Relaxed structures: Cu2Al

Films of Cu2Al with (10-10) faces were cut to different thicknesses. Each has the bulk's composition, and bare surfaces. Indices refer to the conventional cell of the ordered crystal (P-3m1). On the cubic axes of the simpler crystal in which Al and Cu aren't told apart, (10-10) is of the type {211}. The in-plane lattice was held at the bulk's, and all atoms relaxed.

Cu2Al (P-3m1), relaxed in r2SCAN+D3(BJ)-ATM:
{"group": "P-3m1", "cell": {"a": 4.099, "c": 5.025}, "sites": [["Al", "2d", "1/3", "2/3", 0.6828], ["Cu", "1a", 0, 0, 0], ["Cu", "1b", 0, 0, 0.5], ["Cu", "2d", "1/3", "2/3", 0.1772]]}

The (10-10) surface of Cu2Al (P-3m1), 3.6 Å film, relaxed in r2SCAN:
6
Lattice="4.1152 0 0 0 5.0445 0 0 0 15.3715" pbc="T T F"
Cu 0 1.261 6.362
Al 0 3.783 6.67
Cu 2.058 0 7.686
Cu 2.058 2.522 7.686
Al 0 1.261 8.702
Cu 0 3.783 9.009

The (10-10) surface of Cu2Al (P-3m1), 3.6 Å film, relaxed in PBEsol:
6
Lattice="4.1076 0 0 0 5.0331 0 0 0 15.3715" pbc="T T F"
Cu 0 1.258 6.394
Al 0 3.775 6.635
Cu 2.054 0 7.686
Cu 2.054 2.517 7.686
Al 0 1.258 8.736
Cu 0 3.775 8.978

The (10-10) surface of Cu2Al (P-3m1), 3.6 Å film, relaxed in r2SCAN+D3(BJ)-ATM:
6
Lattice="4.0991 0 0 0 5.0247 0 0 0 15.3715" pbc="T T F"
Cu 0 1.256 6.368
Al 0 3.769 6.663
Cu 2.05 0 7.686
Cu 2.05 2.512 7.686
Al 0 1.256 8.709
Cu 0 3.769 9.003

The (10-10) surface of Cu2Al (P-3m1), 7.1 Å film, relaxed in r2SCAN:
12
Lattice="4.1152 0 0 0 5.0445 0 0 0 18.9288" pbc="T T F"
Al 0 3.251 6.728
Cu 0 0.721 6.845
Cu 2.058 1.998 7.504
Cu 2.058 4.527 7.534
Al 0 1.773 9.074
Cu 0 4.353 9.071
Cu 2.058 0.692 9.858
Al 2.058 3.271 9.855
Cu 0 0.517 11.394
Cu 0 3.047 11.425
Cu 2.058 4.324 12.083
Al 2.058 1.793 12.201

The (10-10) surface of Cu2Al (P-3m1), 7.1 Å film, relaxed in PBEsol:
12
Lattice="4.1076 0 0 0 5.0331 0 0 0 18.9288" pbc="T T F"
Al 0 3.249 6.723
Cu 0 0.722 6.852
Cu 2.054 1.991 7.502
Cu 2.054 4.52 7.538
Al 0 1.766 9.078
Cu 0 4.342 9.074
Cu 2.054 0.691 9.855
Al 2.054 3.267 9.85
Cu 0 0.513 11.391
Cu 0 3.042 11.427
Cu 2.054 4.311 12.076
Al 2.054 1.784 12.206

The (10-10) surface of Cu2Al (P-3m1), 7.1 Å film, relaxed in r2SCAN+D3(BJ)-ATM:
12
Lattice="4.0991 0 0 0 5.0247 0 0 0 18.9288" pbc="T T F"
Al 0 3.24 6.73
Cu 0 0.719 6.848
Cu 2.05 1.992 7.514
Cu 2.05 4.512 7.543
Al 0 1.767 9.072
Cu 0 4.335 9.071
Cu 2.05 0.69 9.857
Al 2.05 3.257 9.857
Cu 0 0.513 11.386
Cu 0 3.032 11.415
Cu 2.05 4.306 12.081
Al 2.05 1.785 12.199

The (10-10) surface of Cu2Al (P-3m1), 10.7 Å film, relaxed in r2SCAN+D3(BJ)-ATM:
18
Lattice="4.0991 0 0 0 5.0247 0 0 0 22.4861" pbc="T T F"
Al 0 3.362 6.61
Cu 0 0.845 6.694
Cu 2.05 2.215 7.535
Cu 2.05 4.734 7.571
Al 0 1.7 8.923
Cu 0 4.261 8.936
Cu 2.05 0.827 10.043
Al 2.05 3.368 9.987
Cu 0 0 11.243
Cu 0 2.512 11.243
Cu 2.05 4.198 12.443
Al 2.05 1.657 12.499
Cu 0 0.764 13.55
Al 0 3.325 13.563
Cu 2.05 0.291 14.915
Cu 2.05 2.81 14.951
Cu 0 4.179 15.792
Al 0 1.663 15.876

The (10-10) surface of Cu2Al (P-3m1), 14.2 Å film, relaxed in r2SCAN:
24
Lattice="4.1152 0 0 0 5.0445 0 0 0 26.0434" pbc="T T F"
Al 0 2.728 6.84
Cu 0 0.189 6.926
Cu 2.058 1.471 7.611
Cu 2.058 4.005 7.624
Al 0 1.232 9.143
Cu 0 3.818 9.168
Cu 2.058 0.154 9.974
Al 2.058 2.74 9.963
Cu 0 5.032 11.44
Cu 0 2.506 11.462
Al 2.058 1.246 12.332
Cu 2.058 3.789 12.26
Al 0 3.798 13.712
Cu 0 1.256 13.783
Cu 2.058 0.013 14.603
Cu 2.058 2.538 14.581
Al 0 2.305 16.081
Cu 0 4.891 16.07
Cu 2.058 1.226 16.876
Al 2.058 3.813 16.9
Cu 0 1.039 18.42
Cu 0 3.574 18.432
Cu 2.058 4.856 19.118
Al 2.058 2.317 19.203

The (10-10) surface of Cu2Al (P-3m1), 14.2 Å film, relaxed in PBEsol:
24
Lattice="4.1076 0 0 0 5.0331 0 0 0 26.0434" pbc="T T F"
Al 0 2.72 6.839
Cu 0 0.183 6.937
Cu 2.054 1.455 7.611
Cu 2.054 3.991 7.633
Al 0 1.22 9.151
Cu 0 3.805 9.177
Cu 2.054 0.149 9.975
Al 2.054 2.732 9.961
Cu 0 5.019 11.442
Cu 0 2.502 11.466
Al 2.054 1.236 12.333
Cu 2.054 3.774 12.259
Al 0 3.797 13.71
Cu 0 1.259 13.784
Cu 2.054 0.014 14.602
Cu 2.054 2.532 14.577
Al 0 2.302 16.082
Cu 0 4.885 16.068
Cu 2.054 1.229 16.866
Al 2.054 3.813 16.893
Cu 0 1.042 18.41
Cu 0 3.578 18.432
Cu 2.054 4.85 19.106
Al 2.054 2.313 19.204

The (10-10) surface of Cu2Al (P-3m1), 14.2 Å film, relaxed in r2SCAN+D3(BJ)-ATM:
24
Lattice="4.0991 0 0 0 5.0247 0 0 0 26.0434" pbc="T T F"
Al 0 2.734 6.845
Cu 0 0.206 6.935
Cu 2.05 1.486 7.63
Cu 2.05 4.01 7.643
Al 0 1.241 9.151
Cu 0 3.815 9.175
Cu 2.05 0.17 9.984
Al 2.05 2.745 9.977
Cu 0 5.014 11.442
Cu 0 2.499 11.462
Al 2.05 1.249 12.336
Cu 2.05 3.781 12.268
Al 0 3.775 13.708
Cu 0 1.244 13.775
Cu 2.05 0.01 14.601
Cu 2.05 2.526 14.582
Al 0 2.28 16.066
Cu 0 4.855 16.059
Cu 2.05 1.21 16.869
Al 2.05 3.783 16.892
Cu 0 1.015 18.4
Cu 0 3.539 18.413
Cu 2.05 4.819 19.108
Al 2.05 2.291 19.198
